NbW3CN3 (Cm)

NbW3CN3 was built from TaW3CN3 (Cm; itself made from WN by substitution) by replacing Ta by Nb.

Structure relaxed by PBEsol in the program VASP. Relaxed separately: the machine-learned potential PET-OMAD-S.

Computing times, on virtual CPUs of a shared server
Method | k-points | One run
PBEsol (VASP) | 12×7×12 | 3.2 min on 6 CPUs
MS2 (VASP) | 12×7×12 | 3.6 min on 16 CPUs
PET-OMAD-S | n/a | under 1 s on 1 CPU
One run is the wall time to compute the 8-atom cell from scratch, at fixed geometry with those k-points, plus any analysis of its bands, orbitals and charges, which differs between methods.

The density of states is a broadened average over interpolated bands, and can be 20% or more from the value at the Fermi level itself. The formation energy's elemental references include diamond-cubic C.

data_NbW3CN3
_symmetry_space_group_name_H-M 'Cm'
_symmetry_Int_Tables_number 8
_cell_length_a 13.207
_cell_length_b 3.035
_cell_length_c 5.316
_cell_angle_alpha 90
_cell_angle_beta 113.63
_cell_angle_gamma 90
loop_
_atom_site_label
_atom_site_fract_x
_atom_site_fract_y
_atom_site_fract_z
C1 0.7623 0 0.0966
N1 0.5146 0 0.1408
N2 0.0143 0 0.7034
N3 0.2583 0 0.6045
Nb1 0.9329 0 0.2708
W1 0.674 0 0.343
W2 0.1752 0 0.8483
W3 0.4185 0 0.7425

At 0 K, PET-OMAD-S finds almost no stiffness against one strain.

Formation energy (eV/atom): PBEsol gives −0.184, PET-OMAD-S gives −0.171
Volume per atom (Å³): PBEsol gives 12.20, PET-OMAD-S gives 12.20
Density of states at E_F (states/eV per atom): PBEsol gives 0.50

It has no band gap in PBEsol, and the states at the Fermi level are mainly W d.